Relaxed structures: V2MoTe6

In V2MoTe6, a fraction x of the V atoms was replaced by Ti. Every composition used one cell of 9 atoms with 2 of these sites, and the atoms and the lattice relaxed.

V2MoTe6 (C2/m), relaxed in BEEF-vdW (VASP):
{"group": "C2/m", "cell": {"a": 17.77, "b": 3.575, "c": 8.225, "beta": 114.03}, "sites": [["Mo", "2a", 0, 0, 0], ["Te", "4i", 0.0043, 0.5, 0.7434], ["Te", "4i", 0.1673, 0, 0.0634], ["Te", "4i", 0.1807, 0, 0.5509], ["V", "4i", 0.1436, 0.5, 0.2754]]}

V2MoTe6 (C2/m), relaxed in vdW-DF-C09 (SIESTA):
{"group": "C2/m", "cell": {"a": 16.849, "b": 3.546, "c": 7.893, "beta": 111.49}, "sites": [["Mo", "2a", 0, 0, 0], ["Te", "4i", 0.0121, 0.5, 0.7382], ["Te", "4i", 0.1734, 0, 0.0646], ["Te", "4i", 0.1758, 0, 0.5595], ["V", "4i", 0.1427, 0.5, 0.2781]]}

TiVMoTe6 (Cm), unstable to distortion according to a learned potential, relaxed in rVV10 (our DFT code):
{"group": "Cm", "cell": {"a": 17.48, "b": 3.657, "c": 8.08, "beta": 110.61}, "sites": [["Mo", "2a", 0.4921, 0.5, 0.9819], ["Te", "2a", 0.009, 0.5, 0.7376], ["Te", "2a", 0.1672, 0, 0.0646], ["Te", "2a", 0.178, 0, 0.576], ["Te", "2a", 0.3278, 0.5, 0.9306], ["Te", "2a", 0.3296, 0.5, 0.4457], ["Te", "2a", 0.4899, 0, 0.249], ["Ti", "2a", 0.1499, 0.5, 0.2977], ["V", "2a", 0.3563, 0, 0.7169]]}

TiVMoTe6 (Cm), unstable to distortion according to a learned potential, relaxed in BEEF-vdW (VASP):
{"group": "Cm", "cell": {"a": 17.831, "b": 3.603, "c": 8.238, "beta": 111.84}, "sites": [["Mo", "2a", 0.4927, 0.5, 0.9829], ["Te", "2a", 0.0057, 0.5, 0.7389], ["Te", "2a", 0.1643, 0, 0.0588], ["Te", "2a", 0.1842, 0, 0.5668], ["Te", "2a", 0.3246, 0.5, 0.4574], ["Te", "2a", 0.3316, 0.5, 0.9359], ["Te", "2a", 0.4919, 0, 0.2466], ["Ti", "2a", 0.1468, 0.5, 0.2869], ["V", "2a", 0.3583, 0, 0.7257]]}

TiVMoTe6 (Cm), unstable to distortion according to a learned potential, relaxed in vdW-DF-C09 (SIESTA):
{"group": "Cm", "cell": {"a": 16.947, "b": 3.589, "c": 7.889, "beta": 110.39}, "sites": [["Mo", "2a", 0.0064, 0, 0.0154], ["Te", "2a", 0.014, 0.5, 0.7476], ["Te", "2a", 0.1692, 0, 0.5572], ["Te", "2a", 0.1747, 0, 0.0677], ["Te", "2a", 0.3235, 0.5, 0.4228], ["Te", "2a", 0.3293, 0.5, 0.9368], ["Te", "2a", 0.4879, 0, 0.2648], ["Ti", "2a", 0.3517, 0, 0.7054], ["V", "2a", 0.1432, 0.5, 0.2822]]}

Ti2MoTe6 (C2/m), unstable to distortion according to a learned potential, relaxed in r2SCAN+rVV10 (our DFT code):
{"group": "C2/m", "cell": {"a": 17.496, "b": 3.653, "c": 8.147, "beta": 111.29}, "sites": [["Mo", "2a", 0, 0, 0], ["Te", "4i", 0.0034, 0.5, 0.7493], ["Te", "4i", 0.1672, 0, 0.0766], ["Te", "4i", 0.1675, 0, 0.5791], ["Ti", "4i", 0.1597, 0.5, 0.3191]]}

Ti2MoTe6 (C2/m), unstable to distortion according to a learned potential, relaxed in rVV10 (our DFT code):
{"group": "C2/m", "cell": {"a": 17.574, "b": 3.701, "c": 8.179, "beta": 110.51}, "sites": [["Mo", "2a", 0, 0, 0], ["Te", "4i", 0.0056, 0.5, 0.7471], ["Te", "4i", 0.1675, 0, 0.579], ["Te", "4i", 0.1684, 0, 0.0743], ["Ti", "4i", 0.1575, 0.5, 0.3155]]}

Ti2MoTe6 (C2/m), unstable to distortion according to a learned potential, relaxed in vdW-DF-C09 (SIESTA):
{"group": "C2/m", "cell": {"a": 17.08, "b": 3.613, "c": 7.951, "beta": 110.05}, "sites": [["Mo", "2a", 0, 0, 0], ["Te", "4i", 0.0089, 0.5, 0.7426], ["Te", "4i", 0.1667, 0, 0.5813], ["Te", "4i", 0.1705, 0, 0.0683], ["Ti", "4i", 0.1553, 0.5, 0.3108]]}
